Computed properties of WCu5Al4 (P4/mmm)

WCu5Al4 was derived from WRu5Al4 (P4/mmm) by replacing Ru by Cu.

Our DFT code relaxed the cell in r2SCAN, with our DFT code's soft PAW datasets, plane waves to 500 eV, Gaussian smearing of 0.1 eV. A copy was also relaxed with PBEsol (our DFT code) and the machine-learned potential SevenNet-l3i5.

Computing times, on virtual CPUs of a shared AMD EPYC server
Method | k-points | One run
r2SCAN (our DFT code) | 11×11×2 | 42 s on 1 CPU
r2SCAN (VASP) | 11×11×2 | not given
PBEsol (our DFT code) | 11×11×2 | 29 s on 1 CPU
OFR2 (VASP) | 11×11×2 | not given
HSE06 (our DFT code) | 10×10×2 | 60 s on 4 CPUs
SevenNet-l3i5 | n/a | under 1 s on 1 CPU
One run is the wall time to compute the 10-atom cell from scratch, at fixed geometry with those k-points, plus any analysis of its bands, orbitals and charges, which differs between methods.

The density of states is a broadened average over interpolated bands, and can be 20% or more from the value at the Fermi level itself.

Formation energy (eV/atom): r2SCAN gives −0.080, PBEsol gives −0.076, SevenNet-l3i5 gives −0.063
Volume per atom (Å³): r2SCAN gives 12.94, PBEsol gives 12.88, SevenNet-l3i5 gives 13.53
Bulk modulus (GPa): PBEsol gives 155, SevenNet-l3i5 gives 130
Density of states at E_F (states/eV per atom): r2SCAN gives 0.22, PBEsol gives 0.25
Highest phonon at Γ (cm⁻¹): PBEsol gives 304, SevenNet-l3i5 gives 242

It has no band gap in r2SCAN. It has none in HSE06 either.

At 0 K, PBEsol finds an imaginary vibration in a supercell of 500 atoms, which may only come from too few k-points.

The crystal is tetragonal (P4/mmm). Its primitive cell in POSCAR format:
WCu5Al4
1.0
2.8427 0 0
0 2.8427 0
0 0 16.0154
Al Cu W
4 5 1
Direct
0 0 0.2042
0 0 0.7958
0 0 0.4009
0 0 0.5991
0.5 0.5 0.5
0.5 0.5 0.1119
0.5 0.5 0.8881
0.5 0.5 0.3019
0.5 0.5 0.6981
0 0 0